Relaxed structures: TiCu5

In TiCu5, one Ti atom in 4 was replaced by V or Mn. All runs used one cell of 24 atoms, in which the atoms and the lattice relaxed.

TiCu5 (F-43m), relaxed in PBEsol (GPAW):
{"group": "F-43m", "cell": {"a": 6.688}, "sites": [["Cu", "4d", 0.25, 0.25, 0.75], ["Cu", "16e", 0.1247, 0.1247, 0.3753], ["Ti", "4a", 0, 0, 0]]}

V substituting for Ti in TiCu5 (F-43m), 1 in 4, spin-polarized, relaxed in r2SCAN (VASP):
{"group": "P-43m", "cell": {"a": 6.701}, "sites": [["Cu", "4e", 0.2515, 0.2515, 0.7485], ["Cu", "4e", 0.3752, 0.3752, 0.3752], ["Cu", "12i", 0.1244, 0.1244, 0.3748], ["Ti", "3c", 0, 0.5, 0.5], ["V", "1a", 0, 0, 0]]}

V substituting for Ti in TiCu5 (F-43m), 1 in 4, spin-polarized, relaxed in PBEsol (GPAW):
{"group": "P-43m", "cell": {"a": 6.682}, "sites": [["Cu", "4e", 0.2508, 0.2508, 0.7492], ["Cu", "4e", 0.3751, 0.3751, 0.3751], ["Cu", "12i", 0.1242, 0.1242, 0.3744], ["Ti", "3c", 0, 0.5, 0.5], ["V", "1a", 0, 0, 0]]}

Mn substituting for Ti in TiCu5 (F-43m), 1 in 4, spin-polarized, relaxed in r2SCAN (VASP):
{"group": "P-43m", "cell": {"a": 6.705}, "sites": [["Cu", "4e", 0.2526, 0.2526, 0.7474], ["Cu", "4e", 0.3752, 0.3752, 0.3752], ["Cu", "12i", 0.1246, 0.1246, 0.3753], ["Mn", "1a", 0, 0, 0], ["Ti", "3c", 0, 0.5, 0.5]]}

Mn substituting for Ti in TiCu5 (F-43m), 1 in 4, spin-polarized, relaxed in PBEsol (GPAW):
{"group": "P-43m", "cell": {"a": 6.687}, "sites": [["Cu", "4e", 0.2522, 0.2522, 0.7478], ["Cu", "4e", 0.3751, 0.3751, 0.3751], ["Cu", "12i", 0.1243, 0.1243, 0.3746], ["Mn", "1a", 0, 0, 0], ["Ti", "3c", 0, 0.5, 0.5]]}
